Relaxed structures: Cd2SeTe

Films of Cd2SeTe with (11-20) faces were cut to different thicknesses. Each has the bulk's composition, and bare surfaces. Indices refer to the conventional cell of the ordered crystal (R3m). On the cubic axes of the simpler crystal in which Se and Te aren't told apart, (11-20) is of the type {110}. The in-plane lattice was held at the bulk's, and all atoms relaxed.

The (11-20) surface of Cd2SeTe (R3m), 4.5 Å film, relaxed in PBEsol (GPAW):
8
Lattice="7.6823 -0.0001 0 -2.5621 7.2448 0 0 0 15.2254" pbc="T T F"
Te 6.215 1.039 6.134
Se 1.086 4.665 6.398
Cd -1.054 3.509 7.291
Cd 1.433 7.088 7.256
Cd -2.335 7.131 7.934
Cd 2.714 3.466 7.969
Se 2.367 1.042 8.827
Te 4.934 4.661 9.091

The (11-20) surface of Cd2SeTe (R3m), 6.7 Å film, relaxed in PBEsol (GPAW):
12
Lattice="7.6823 -0.0001 0 -2.5621 7.2448 0 0 0 17.4507" pbc="T T F"
Te 6.406 0.868 6.226
Se 1.266 4.571 6.434
Cd -1.011 3.493 6.933
Cd 1.426 7.08 7.036
Cd 7.514 0.218 8.725
Se 2.388 1.035 8.725
Cd 2.27 3.731 8.725
Te 4.936 4.648 8.725
Cd 1.426 7.08 10.415
Cd -1.011 3.493 10.518
Se 1.266 4.571 11.017
Te 6.406 0.868 11.225

The (11-20) surface of Cd2SeTe (R3m), 8.9 Å film, relaxed in PBEsol (GPAW):
16
Lattice="7.6823 -0.0001 0 -2.5621 7.2448 0 0 0 19.6761" pbc="T T F"
Te 6.365 0.899 6.105
Se 1.255 4.57 6.463
Cd -0.98 3.439 7.077
Cd 1.505 7.054 7.166
Cd -0.04 0.132 8.442
Cd 2.367 3.659 8.631
Se 2.444 0.99 8.813
Te 5.005 4.612 8.877
Te 6.286 0.989 10.799
Se 1.163 4.613 10.863
Cd 3.648 0.037 11.045
Cd -1.321 3.755 11.234
Cd 2.786 3.431 12.51
Cd -2.261 7.062 12.599
Se 2.536 0.948 13.213
Te 5.084 4.521 13.571

The (11-20) surface of Cd2SeTe (R3m), 11.1 Å film, relaxed in PBEsol (GPAW):
20
Lattice="7.6823 -0.0001 0 -2.5621 7.2448 0 0 0 21.9015" pbc="T T F"
Te 6.414 0.838 6.153
Se 1.318 4.555 6.491
Cd -0.93 3.417 6.973
Cd 1.511 7.047 7.165
Cd 7.625 0.134 8.562
Cd 2.363 3.668 8.719
Te 5.009 4.595 8.713
Se 2.444 0.994 8.8
Cd 3.663 0.025 10.951
Te 6.338 0.93 10.951
Cd -1.276 3.724 10.951
Se 1.215 4.595 10.951
Se 2.444 0.994 13.101
Cd 2.363 3.668 13.183
Te 5.009 4.595 13.188
Cd 7.625 0.134 13.339
Cd 1.511 7.047 14.736
Cd -0.93 3.417 14.929
Se 1.318 4.555 15.41
Te 6.414 0.838 15.748
